Relaxed structures: KCl

Films of KCl with (110) faces were cut to different thicknesses. Each has the bulk's composition, and bare surfaces. The in-plane lattice was held at the bulk's, and all atoms relaxed.

KCl (Pm-3m), relaxed in PBE (Quantum ESPRESSO):
{"group": "Pm-3m", "cell": {"a": 3.821}, "sites": [["Cl", "1b", 0.5, 0.5, 0.5], ["K", "1a", 0, 0, 0]]}

The (110) surface of KCl (Pm-3m), 8.1 Å film, relaxed in PBE (Quantum ESPRESSO):
6
Lattice="3.8213 0 0 0 5.4041 0 0 0 18.4238" pbc="T T F"
Cl 1.911 0 6.501
K 0 2.702 6.577
K 0 0 9.212
Cl 1.911 2.702 9.212
K 0 2.702 11.847
Cl 1.911 0 11.923

The (110) surface of KCl (Pm-3m), 10.8 Å film, relaxed in PBE (Quantum ESPRESSO):
8
Lattice="3.8213 0 0 0 5.4041 0 0 0 21.1358" pbc="T T F"
Cl 1.911 0 6.494
K 0 2.702 6.574
K 0 0 9.184
Cl 1.911 2.702 9.211
Cl 1.911 0 11.925
K 0 2.702 11.952
K 0 0 14.562
Cl 1.911 2.702 14.642

The (110) surface of KCl (Pm-3m), 13.6 Å film, relaxed in PBE (Quantum ESPRESSO):
10
Lattice="3.8213 0 0 0 5.4041 0 0 0 23.8477" pbc="T T F"
Cl 1.911 0 6.494
K 0 2.702 6.574
K 0 0 9.19
Cl 1.911 2.702 9.209
Cl 1.911 0 11.924
K 0 2.702 11.924
Cl 1.911 2.702 14.639
K 0 0 14.658
K 0 2.702 17.274
Cl 1.911 0 17.353

The (110) surface of KCl (Pm-3m), 16.3 Å film, relaxed in PBE (Quantum ESPRESSO):
12
Lattice="3.8213 0 0 0 5.4041 0 0 0 26.5596" pbc="T T F"
Cl 1.911 0 6.488
K 0 2.702 6.565
K 0 0 9.184
Cl 1.911 2.702 9.204
Cl 1.911 0 11.92
K 0 2.702 11.926
K 0 0 14.634
Cl 1.911 2.702 14.64
Cl 1.911 0 17.355
K 0 2.702 17.376
K 0 0 19.995
Cl 1.911 2.702 20.071
